Relaxed structures: CoNi2Ga6

Films of CoNi2Ga6 with (10-10) faces were cut to different thicknesses. Each has the bulk's composition, and bare surfaces. Indices refer to the conventional cell of the ordered crystal (P-3m1). On the cubic axes of the simpler crystal in which Co and Ni aren't told apart, (10-10) is of the type {211}. The in-plane lattice was held at the bulk's, and all atoms relaxed.

The (10-10) surface of CoNi2Ga6 (P-3m1), 3.5 Å film, relaxed in r2SCAN:
9
Lattice="3.9981 0 0 0 9.6142 0 0 0 15.3034" pbc="T T F"
Ni 0 3.303 6.51
Ga 0 5.67 6.587
Ga 0 0.833 6.686
Ga 1.999 2.373 7.381
Co 1.999 0 7.652
Ga 1.999 7.241 7.922
Ga 0 8.782 8.618
Ga 0 3.944 8.716
Ni 0 6.311 8.793

The (10-10) surface of CoNi2Ga6 (P-3m1), 3.5 Å film, relaxed in PBEsol:
9
Lattice="3.9897 0 0 0 9.5796 0 0 0 15.3034" pbc="T T F"
Ni 0 3.26 6.539
Ga 0 5.624 6.563
Ga 0 0.814 6.663
Ga 1.995 2.372 7.464
Co 1.995 0 7.652
Ga 1.995 7.208 7.84
Ga 0 8.766 8.641
Ga 0 3.955 8.741
Ni 0 6.32 8.765

The (10-10) surface of CoNi2Ga6 (P-3m1), 6.9 Å film, relaxed in r2SCAN:
18
Lattice="3.9981 0 0 0 9.6142 0 0 0 18.7586" pbc="T T F"
Ni 0 3.34 6.561
Ga 0 5.662 6.629
Ga 0 0.899 6.69
Ga 1.999 2.549 7.516
Co 1.999 0.109 7.641
Ga 1.999 7.348 7.609
Ni 0 6.488 8.842
Ga 0 8.896 8.81
Ga 0 3.983 8.878
Ga 1.999 0.718 9.948
Ni 1.999 3.126 9.917
Ga 1.999 5.632 9.88
Ga 0 2.266 11.15
Co 0 9.505 11.118
Ga 0 7.066 11.242
Ga 1.999 3.952 12.129
Ga 1.999 8.716 12.069
Ni 1.999 6.274 12.197

The (10-10) surface of CoNi2Ga6 (P-3m1), 6.9 Å film, relaxed in PBEsol:
18
Lattice="3.9897 0 0 0 9.5796 0 0 0 18.7586" pbc="T T F"
Ni 0 3.252 6.607
Ga 0 5.568 6.599
Ga 0 0.822 6.658
Co 1.995 0.071 7.629
Ga 1.995 2.498 7.586
Ga 1.995 7.292 7.56
Ni 0 6.443 8.791
Ga 0 8.848 8.834
Ga 0 3.949 8.905
Ga 1.995 0.732 9.924
Ga 1.995 5.631 9.853
Ni 1.995 3.136 9.968
Co 0 9.509 11.13
Ga 0 2.288 11.199
Ga 0 7.082 11.172
Ga 1.995 8.758 12.101
Ga 1.995 4.011 12.159
Ni 1.995 6.327 12.152

The (10-10) surface of CoNi2Ga6 (P-3m1), 10.4 Å film, relaxed in r2SCAN:
27
Lattice="3.9981 0 0 0 9.6142 0 0 0 22.2137" pbc="T T F"
Ni 0 3.282 6.55
Ga 0 5.608 6.577
Ga 0 0.873 6.727
Co 1.999 0.07 7.65
Ga 1.999 2.522 7.587
Ga 1.999 7.308 7.619
Ni 0 6.449 8.791
Ga 0 8.861 8.817
Ga 0 3.99 8.852
Ga 1.999 0.76 9.941
Ga 1.999 5.653 9.912
Ni 1.999 3.206 9.97
Co 0 0 11.107
Ga 0 2.402 11.104
Ga 0 7.212 11.109
Ni 1.999 6.409 12.244
Ga 1.999 3.961 12.301
Ga 1.999 8.854 12.273
Ga 0 0.753 13.396
Ni 0 3.165 13.423
Ga 0 5.625 13.362
Ga 1.999 2.306 14.594
Ga 1.999 7.092 14.627
Co 1.999 9.544 14.564
Ga 0 8.741 15.487
Ga 0 4.006 15.636
Ni 0 6.332 15.664

The (10-10) surface of CoNi2Ga6 (P-3m1), 10.4 Å film, relaxed in PBEsol:
27
Lattice="3.9897 0 0 0 9.5796 0 0 0 22.2137" pbc="T T F"
Ni 0 3.257 6.564
Ga 0 5.578 6.568
Ga 0 0.855 6.716
Ga 1.995 2.514 7.601
Ga 1.995 7.282 7.603
Co 1.995 0.071 7.66
Ni 0 6.425 8.786
Ga 0 8.831 8.825
Ga 0 3.974 8.861
Ga 1.995 0.758 9.947
Ga 1.995 5.633 9.909
Ni 1.995 3.192 9.978
Co 0 0 11.107
Ga 0 2.395 11.112
Ga 0 7.184 11.102
Ni 1.995 6.387 12.236
Ga 1.995 3.946 12.305
Ga 1.995 8.822 12.266
Ga 0 0.749 13.388
Ni 0 3.154 13.428
Ga 0 5.606 13.353
Ga 1.995 2.297 14.611
Ga 1.995 7.065 14.613
Co 1.995 9.508 14.554
Ga 0 8.724 15.497
Ga 0 4.001 15.646
Ni 0 6.322 15.649

The (10-10) surface of CoNi2Ga6 (P-3m1), 13.8 Å film, relaxed in r2SCAN:
36
Lattice="3.9981 0 0 0 9.6142 0 0 0 25.6688" pbc="T T F"
Ni 0 3.251 6.557
Ga 0 5.573 6.601
Ga 0 0.836 6.695
Co 1.999 0.04 7.623
Ga 1.999 2.485 7.599
Ga 1.999 7.277 7.618
Ni 0 6.428 8.799
Ga 0 8.847 8.805
Ga 0 3.959 8.859
Ga 1.999 0.737 9.92
Ga 1.999 5.63 9.923
Ni 1.999 3.178 9.966
Ga 0 2.387 11.129
Ga 0 7.204 11.111
Co 0 9.597 11.106
Ni 1.999 6.4 12.242
Ga 1.999 3.984 12.259
Ga 1.999 8.857 12.264
Ga 0 0.757 13.405
Ni 0 3.214 13.427
Ga 0 5.63 13.409
Ga 1.999 7.227 14.54
Co 1.999 0.017 14.563
Ga 1.999 2.41 14.558
Ga 0 3.984 15.746
Ni 0 6.437 15.703
Ga 0 8.877 15.749
Ga 1.999 5.655 16.81
Ga 1.999 0.768 16.864
Ni 1.999 3.186 16.87
Co 0 9.574 18.046
Ga 0 2.337 18.051
Ga 0 7.129 18.069
Ga 1.999 8.778 18.974
Ga 1.999 4.042 19.067
Ni 1.999 6.364 19.112

The (10-10) surface of CoNi2Ga6 (P-3m1), 13.8 Å film, relaxed in PBEsol:
36
Lattice="3.9897 0 0 0 9.5796 0 0 0 25.6688" pbc="T T F"
Ni 0 3.225 6.572
Ga 0 5.541 6.595
Ga 0 0.819 6.689
Co 1.995 0.045 7.643
Ga 1.995 2.481 7.611
Ga 1.995 7.256 7.611
Ni 0 6.406 8.792
Ga 0 8.818 8.82
Ga 0 3.945 8.87
Ga 1.995 0.737 9.935
Ga 1.995 5.614 9.923
Ni 1.995 3.166 9.972
Ga 0 2.38 11.135
Ga 0 7.174 11.104
Co 0 9.564 11.114
Ni 1.995 6.379 12.239
Ga 1.995 3.968 12.263
Ga 1.995 8.825 12.262
Ga 0 0.755 13.407
Ni 0 3.2 13.43
Ga 0 5.612 13.406
Ga 1.995 7.2 14.534
Co 1.995 0.016 14.555
Ga 1.995 2.405 14.565
Ga 0 3.966 15.746
Ni 0 6.413 15.696
Ga 0 8.842 15.734
Ga 1.995 0.762 16.849
Ga 1.995 5.634 16.799
Ni 1.995 3.174 16.877
Co 0 9.534 18.026
Ga 0 2.323 18.058
Ga 0 7.099 18.058
Ga 1.995 8.761 18.98
Ga 1.995 4.039 19.074
Ni 1.995 6.354 19.097
